Relaxed structures: V5Se4

In V5Se4, one V atom in 15 (12-fold site) was replaced by Ru, Hf or Pt. All runs used one cell of 27 atoms, in which the atoms and the lattice relaxed.

V5Se4 (I4/m), relaxed in HISS (doubtful: a missing or small moment may come from starting with too little spin, or none):
{"group": "I4/m", "cell": {"a": 9.216, "c": 3.248}, "sites": [["Se", "8h", 0.0629, 0.2773, 0], ["V", "2a", 0, 0, 0], ["V", "8h", 0.1205, 0.8039, 0.5]]}

Ru substituting for V (12-fold site) in V5Se4 (I4/m), 1 in 15, relaxed in PBEsol:
{"group": "I4/m", "cell": {"a": 9.204, "c": 9.801}, "sites": [["Ru", "2a", 0, 0, 0], ["Se", "8h", 0.0623, 0.2797, 0], ["Se", "16i", 0.0608, 0.278, 0.3336], ["V", "4e", 0, 0, 0.3299], ["V", "8h", 0.1203, 0.8054, 0.5], ["V", "16i", 0.1205, 0.8031, 0.169]]}

Ru substituting for V (12-fold site) in V5Se4 (I4/m), 1 in 15, relaxed in HSE06 (doubtful: a missing or small moment may come from starting with too little spin, or none):
{"group": "I4/m", "cell": {"a": 9.211, "c": 9.831}, "sites": [["Ru", "2a", 0, 0, 0], ["Se", "8h", 0.0641, 0.2796, 0], ["Se", "16i", 0.062, 0.2782, 0.3333], ["V", "4e", 0, 0, 0.3294], ["V", "8h", 0.1198, 0.806, 0.5], ["V", "16i", 0.1201, 0.8028, 0.1693]]}

Ru substituting for V (12-fold site) in V5Se4 (I4/m), 1 in 15, relaxed in HISS (doubtful: a missing or small moment may come from starting with too little spin, or none):
{"group": "I4/m", "cell": {"a": 9.224, "c": 9.736}, "sites": [["Ru", "2a", 0, 0, 0], ["Se", "8h", 0.0651, 0.2799, 0], ["Se", "16i", 0.0628, 0.2776, 0.3338], ["V", "4e", 0, 0, 0.3319], ["V", "8h", 0.1185, 0.8043, 0.5], ["V", "16i", 0.1208, 0.8024, 0.1687]]}

Hf substituting for V (12-fold site) in V5Se4 (I4/m), 1 in 15, relaxed in PBEsol:
{"group": "I4/m", "cell": {"a": 9.298, "c": 9.773}, "sites": [["Hf", "2a", 0, 0, 0], ["Se", "8h", 0.0614, 0.2836, 0], ["Se", "16i", 0.06, 0.2763, 0.3328], ["V", "4e", 0, 0, 0.3336], ["V", "8h", 0.1199, 0.8075, 0.5], ["V", "16i", 0.1248, 0.801, 0.1688]]}

Hf substituting for V (12-fold site) in V5Se4 (I4/m), 1 in 15, relaxed in HSE06 (doubtful: a missing or small moment may come from starting with too little spin, or none):
{"group": "I4/m", "cell": {"a": 9.35, "c": 9.776}, "sites": [["Hf", "2a", 0, 0, 0], ["Se", "8h", 0.0644, 0.2798, 0], ["Se", "16i", 0.0617, 0.2766, 0.3324], ["V", "4e", 0, 0, 0.3356], ["V", "8h", 0.119, 0.8076, 0.5], ["V", "16i", 0.1251, 0.7993, 0.1711]]}

Hf substituting for V (12-fold site) in V5Se4 (I4/m), 1 in 15, relaxed in HISS (doubtful: a missing or small moment may come from starting with too little spin, or none):
{"group": "I4/m", "cell": {"a": 9.348, "c": 9.786}, "sites": [["Hf", "2a", 0, 0, 0], ["Se", "8h", 0.0636, 0.2785, 0], ["Se", "16i", 0.0609, 0.2755, 0.333], ["V", "4e", 0, 0, 0.3362], ["V", "8h", 0.1207, 0.8068, 0.5], ["V", "16i", 0.1267, 0.799, 0.1712]]}

Pt substituting for V (12-fold site) in V5Se4 (I4/m), 1 in 15, relaxed in PBEsol:
{"group": "I4/m", "cell": {"a": 9.295, "c": 9.661}, "sites": [["Pt", "2a", 0, 0, 0], ["Se", "8h", 0.0649, 0.2955, 0], ["Se", "16i", 0.0618, 0.2724, 0.3306], ["V", "4e", 0, 0, 0.3244], ["V", "8h", 0.1178, 0.807, 0.5], ["V", "16i", 0.1238, 0.8015, 0.1596]]}

Pt substituting for V (12-fold site) in V5Se4 (I4/m), 1 in 15, relaxed in HSE06 (doubtful: a missing or small moment may come from starting with too little spin, or none):
{"group": "I4/m", "cell": {"a": 9.31, "c": 9.678}, "sites": [["Pt", "2a", 0, 0, 0], ["Se", "8h", 0.0651, 0.2924, 0], ["Se", "16i", 0.0633, 0.2735, 0.3318], ["V", "4e", 0, 0, 0.3288], ["V", "8h", 0.1182, 0.8042, 0.5], ["V", "16i", 0.1228, 0.8015, 0.1626]]}

Pt substituting for V (12-fold site) in V5Se4 (I4/m), 1 in 15, relaxed in HISS (doubtful: a missing or small moment may come from starting with too little spin, or none):
{"group": "I4/m", "cell": {"a": 9.279, "c": 9.698}, "sites": [["Pt", "2a", 0, 0, 0], ["Se", "8h", 0.0652, 0.2913, 0], ["Se", "16i", 0.0642, 0.274, 0.3321], ["V", "4e", 0, 0, 0.3307], ["V", "8h", 0.1171, 0.8039, 0.5], ["V", "16i", 0.1213, 0.8017, 0.165]]}
